Crystal record: Na2CdGeS4 (I-4)

This crystal was derived from K2CdGeSe4 (I-4) by replacing Se by S, then replacing K by Na.

How was it computed?
r2SCAN: meta-GGA DFT (our DFT code), gave the structure
HSE06: hybrid DFT (our DFT code), relaxed for itself
PBEsol: plane-wave DFT (our DFT code), relaxed for itself

Computing times, on virtual CPUs of a shared AMD EPYC server
Method | k-points | One run
r2SCAN (our DFT code) | 5×5×5 | 54 s on 1 CPU
PBEsol (our DFT code) | 5×5×5 | 32 s on 1 CPU
SCAN (VASP) | 5×5×5 | not given
SCAN+rVV10 (VASP) | 5×5×5 | not given
DD-RSH-CAM (VASP) | 3×3×3 | not given
HSE06 (our DFT code) | 3×3×3 | 50 s on 1 CPU
One run is the wall time to compute the 8-atom cell from scratch, at fixed geometry with those k-points, plus any analysis of its bands, orbitals and charges, which differs between methods. One run of DD-RSH-CAM (VASP) leaves out the run for its permittivity. Semilocal runs correct the energies, forces and stresses of HSE06 (our DFT code) for a coarse k-mesh, and a single run's time leaves them out.

The cell's proportions changed by 30% as it relaxed. The formation energy's elemental references include the S8 molecule. The HSE06 k-mesh is coarse, which can put its gap about 0.05 eV off.

What does the calculation predict?
Band gap (eV): r2SCAN gives 2.85, HSE06 gives 3.44, PBEsol gives 2.26
Formation energy (eV/atom): r2SCAN gives −0.957, HSE06 gives −0.899, PBEsol gives −0.794
Volume per atom (Å³): r2SCAN gives 24.88, HSE06 gives 25.23, PBEsol gives 24.51
Mean static permittivity: r2SCAN gives 7.8, PBEsol gives 8.5
Bulk modulus (GPa): HSE06 gives 34, PBEsol gives 31
Harmonic-mean electron mass (m_e): r2SCAN gives 0.327, HSE06 gives 0.312, PBEsol gives 0.292

In r2SCAN the valence edge is mainly S p. The hybrid DD-RSH-CAM in the program VASP disagrees on the band gap, giving 4.35 eV.

What is known of its stability?
At 0 K, r2SCAN finds no imaginary vibration at the zone centre.

Where are the atoms?
Tetragonal, I-4 (No. 82), with a = 6.394 Å, c = 9.738 Å
Na 2a (0, 0, 0), 2d (1/2, 0, 1/4)
Ge 2c (0, 1/2, 1/4)
S 8g (0.220, 0.302, 0.130)
Cd 2b (0, 0, 1/2)

Na has 4 S at 2.70 to 2.88 Å; Cd has 4 S at 2.53 Å; Ge has 4 S at 2.22 Å.